Relaxed structures: Au2Ag3

Films of Au2Ag3 were cut with (010) or (100) faces. Each has the bulk's composition, and bare surfaces. The in-plane lattice was held at the bulk's, and all atoms relaxed.

Au2Ag3 (Fdd2), relaxed in PBEsol:
{"group": "Fdd2", "cell": {"a": 9.732, "b": 13.943, "c": 5.01}, "sites": [["Ag", "8a", 0, 0, 0.0004], ["Ag", "16b", 0.0275, 0.0992, 0.4868], ["Au", "16b", 0.0163, 0.2016, 0.9636]]}

The (100) surface of Au2Ag3 (Fdd2), 9.7 Å film, relaxed in r2SCAN:
20
Lattice="5.0929 0 0 -2.5464 7.0274 0 0 0 20.8356" pbc="T T F"
Ag 2.632 0.354 6.766
Ag 0.093 1.781 6.752
Au 2.637 3.162 6.809
Au 0.075 4.567 6.828
Ag 2.617 5.957 6.784
Au 0.983 0.35 9.147
Ag 3.559 1.749 9.163
Ag 1.006 3.156 9.223
Ag -1.57 4.569 9.248
Au 0.966 5.98 9.215
Ag 2.25 1.055 11.587
Au -0.308 2.466 11.621
Ag 2.279 6.67 11.613
Au 2.257 3.863 11.689
Ag -0.261 5.262 11.673
Au 3.895 1.054 14.008
Au -1.183 6.675 14.026
Ag 1.344 2.443 14.052
Ag -1.187 3.868 14.07
Ag 1.367 5.294 14.083

The (100) surface of Au2Ag3 (Fdd2), 9.7 Å film, relaxed in PBEsol:
20
Lattice="5.0098 0 0 -2.5049 6.9718 0 0 0 20.8356" pbc="T T F"
Ag 2.592 0.356 6.823
Ag 0.091 1.768 6.808
Ag 2.579 5.916 6.832
Au 2.593 3.144 6.853
Au 0.075 4.532 6.869
Au 0.966 0.342 9.174
Ag 3.493 1.733 9.186
Ag 0.984 3.126 9.23
Au 0.956 5.927 9.225
Ag -1.542 4.527 9.252
Ag 2.215 1.041 11.583
Au -0.296 2.441 11.611
Ag -0.265 5.219 11.65
Ag 2.236 6.612 11.606
Au 2.219 3.828 11.662
Au 3.832 1.046 13.967
Ag 1.327 2.43 14.003
Ag -1.165 3.842 14.012
Ag 1.344 5.254 14.027
Au -1.165 6.63 13.982
